Crystal record: BaLaCd2Zn2 (P-3m1)

BaLaCd2Zn2 was derived from BaLaAu2Zn2 (P-3m1) by replacing Au by Cd.

Our DFT code relaxed the cell in r2SCAN, with our DFT code's soft PAW datasets, plane waves to 500 eV, Gaussian smearing of 0.1 eV. A copy was also relaxed with the hybrid HSE06 (our DFT code).

Computing times, on virtual CPUs of a shared AMD EPYC server
Method | k-points | One run
r2SCAN (our DFT code) | 9×9×5 | 58 s on 1 CPU
r2SCAN+SOC (our DFT code) | 9×9×5 | 74 s on 2 CPUs
mBEEF (VASP) | 9×9×5 | not given
HSE06 (our DFT code) | 7×7×4 | 54 s on 4 CPUs
One run is the wall time to compute the 6-atom cell from scratch, at fixed geometry with those k-points, plus any analysis of its bands, orbitals and charges, which differs between methods.

The plasma energy is the unscreened one, from the bands' slopes on the Fermi surface, which was sampled on a fine grid of its own, and not on the k-mesh. It is not the plasmon's energy, which is shifted by transitions between bands. Among metals that have been measured, Drude fits to optical data mostly come within 10% of such values for simple and noble metals. They are up to about 40% lower for transition metals and their compounds, and lower still for strongly correlated ones. The mean over directions is a root mean square, and can be far from the value in any one direction: here the values in the basal plane and along c differ by a factor of up to 2.3. The resistivity is only the part that phonons cause in a perfect, ordered crystal, by the Boltzmann equation with harmonic phonons and no thermal expansion. In tests, half of 74 compounds measured 1.1 to 2 times r2SCAN's value, or 1.2 to 2.1 times PBEsol's, in part from their defects. A quarter measured more, carbides often several times as much, and a few about a third less than was computed. With a mean free path under about 3 nm a real metal's resistivity begins to saturate. That is left out, and may be why PBEsol puts titanium's and vanadium's about 25% high. Vanadium's is 60% high in r2SCAN, which makes its coupling too strong. The mean over directions is the inverse of the mean conductivity, and is near a polycrystal's value. HSE06 tends to make a metal's bands too wide and its moments too large, so a GGA is often nearer to measurement.

data_BaLaCd2Zn2
_symmetry_space_group_name_H-M 'P-3m1'
_symmetry_Int_Tables_number 164
_cell_length_a 4.911
_cell_length_b 4.911
_cell_length_c 8.067
_cell_angle_alpha 90
_cell_angle_beta 90
_cell_angle_gamma 120
loop_
_atom_site_label
_atom_site_fract_x
_atom_site_fract_y
_atom_site_fract_z
Zn1 0.6667 0.3333 0.3073
Ba1 0 0 0
La1 0 0 0.5
Cd1 0.3333 0.6667 0.2974

Formation energy (eV/atom): r2SCAN gives −0.347, HSE06 gives −0.337
Volume per atom (Å³): r2SCAN gives 28.08, HSE06 gives 28.84
Resistivity from phonons at 300 K (mean over directions), in μΩ cm: r2SCAN gives 101.7
Drude plasma energy (mean over directions), in eV: r2SCAN gives 3.44

It has no band gap in r2SCAN, and the states at the Fermi level are mainly La d, Zn p and Cd p. It has none in HSE06 either.

At 0 K, r2SCAN finds no imaginary vibration in a supercell of 108 atoms.